Relaxed structures: ZrO2

Biaxial strain was applied to ZrO2 in the (100) plane. Positive strain is tensile. The atoms and the rest of the lattice relaxed, so that the only stress is the imposed one.

ZrO2 (Pca21), -1% biaxial strain in the (100) plane, relaxed in PBEsol (VASP):
{"group": "Pca2_1", "cell": {"a": 5.297, "b": 5.004, "c": 5.023}, "sites": [["O", "4a", 0.1296, 0.9255, 0.1143], ["O", "4a", 0.234, 0.4586, 0.4967], ["Zr", "4a", 0.0325, 0.7316, 0.745]]}

ZrO2 (Pca21), +1% biaxial strain in the (100) plane, relaxed in PBEsol (VASP):
{"group": "Pca2_1", "cell": {"a": 5.221, "b": 5.105, "c": 5.124}, "sites": [["O", "4a", 0.1356, 0.933, 0.1043], ["O", "4a", 0.231, 0.4641, 0.5027], ["Zr", "4a", 0.0303, 0.7338, 0.749]]}

ZrO2 (Pca21), +2% biaxial strain in the (100) plane, relaxed in PBEsol (VASP):
{"group": "Pca2_1", "cell": {"a": 5.185, "b": 5.155, "c": 5.175}, "sites": [["O", "4a", 0.1376, 0.9352, 0.1012], ["O", "4a", 0.23, 0.4659, 0.5047], ["Zr", "4a", 0.0294, 0.7347, 0.7501]]}

ZrO2 (Pca21), +2% biaxial strain in the (100) plane, other dimensions held, relaxed in PBEsol (VASP):
{"group": "Pca2_1", "cell": {"a": 5.258, "b": 5.155, "c": 5.175}, "sites": [["O", "4a", 0.1386, 0.9375, 0.1], ["O", "4a", 0.2258, 0.4679, 0.5047], ["Zr", "4a", 0.0298, 0.7351, 0.7513]]}
